Relaxed structures: HfTiV2O8

In HfTiV2O8, every Ti atom was replaced by Nb, Mo or W. Each began in the structure of HfTiV2O8, and the atoms and the lattice relaxed within its symmetry.

HfNbV2O8 (P2), spin-polarized, relaxed in PBE:
{"group": "P2", "cell": {"a": 5.51, "b": 5.503, "c": 5.654, "beta": 118.92}, "sites": [["Hf", "1d", 0.5, 0.7423, 0.5], ["Nb", "1a", 0, 0.0057, 0], ["O", "2e", 0.1979, 0.0037, 0.4094], ["O", "2e", 0.201, 0.2568, 0.9095], ["O", "2e", 0.2867, 0.7545, 0.0726], ["O", "2e", 0.296, 0.4845, 0.6012], ["V", "1b", 0, 0.2589, 0.5], ["V", "1c", 0.5, 0.4942, 0]]}

HfMoV2O8 (P2), spin-polarized, unstable to distortion according to a learned potential, relaxed in PBE:
{"group": "P2", "cell": {"a": 5.475, "b": 5.478, "c": 5.641, "beta": 118.81}, "sites": [["Hf", "1d", 0.5, 0.7448, 0.5], ["Mo", "1a", 0, 0.0031, 0], ["O", "2e", 0.197, 0.0107, 0.4053], ["O", "2e", 0.2029, 0.2484, 0.91], ["O", "2e", 0.2832, 0.7493, 0.0696], ["O", "2e", 0.2922, 0.4899, 0.599], ["V", "1b", 0, 0.2603, 0.5], ["V", "1c", 0.5, 0.495, 0]]}
